Crystal record: BaEuGe4P4 (P42mc)

The starting structure is that of BaGe2P2 (P42mc), with the Ba on one of its sites replaced by Eu.

VASP relaxed the atoms and the lattice in PBE+U, with PBE PAW potentials (P, Ge_d, Ba_sv_GW, Eu), a 520 eV cutoff, Gaussian smearing of 0.1 eV, U = 6 eV on Eu f and 4×4×3 k-points along the computed cell's own vectors. The spins are collinear and spin–orbit coupling is left out, so no moment has an orbital part. An atom's moment is the part within a sphere round it, so the atoms' moments needn't add up to the cell's. In a test, a search of spin orders like the one below ended with antiparallel spins for three in four known antiferromagnets, and with parallel ones for seven in eight ferromagnets.

Computing times, on virtual CPUs of a shared Intel Xeon server
Method | k-points | Work | Runs | Total CPU time
PBE+U (VASP) | 4×4×3 | 1 cell of 20 atoms, relaxed | 5 | 6.8 h
A total includes any relaxation, mostly from another method's geometry, and further runs for band edges, spin states, other properties or references, whose cells and meshes can differ.

The PBE+U formation energy is against the pure elements, each relaxed by the same method, and has no fitted corrections. In a test on known compounds, such values lay typically 0.05 eV per atom from measured enthalpies, and over 0.18 in one case of ten. It doesn't show whether the crystal is stable against other compounds.

The crystal is tetragonal, P42mc (No. 105), with a = 7.601 Å, c = 8.467 Å. These and the sites are of the conventional cell, and the computed one has 20 atoms.

Element | Site | Position | Spin moment in PBE+U (μB)
P | 8f | 0.2279, 0.2413, 0.2581 | −0.01
Ge | 4e | 0.1664, 1/2, 0.1184 | 0.00
Ge | 4e | 1/2, 0.3287, 0.3639 | 0.00
Ba | 2c | 1/2, 0, 0.0277 | 0.00
Eu | 2a | 0, 0, 0.4877 | 6.74

Property | Method and value
Net spin moment of the 20-atom cell | PBE+U gives 14.00 μB
Formation energy | PBE+U gives −0.505 eV/atom
Volume | PBE+U gives 24.46 Å³ per atom

In PBE+U the state given has parallel spins, and a gap at the computed k-points. Its spins started with sizes of 7 μB on Eu. The crystal was first relaxed from a start with parallel spins, and one other pattern of signs was then tried at that geometry. The first state is the one given. The other had antiparallel spins that cancel, and lay 1 meV per atom of Eu above it. So small a difference leaves the true order open. The relaxation kept the symmetry of the atoms and their starting spins. Any distortions of under 0.02 Å were then averaged out.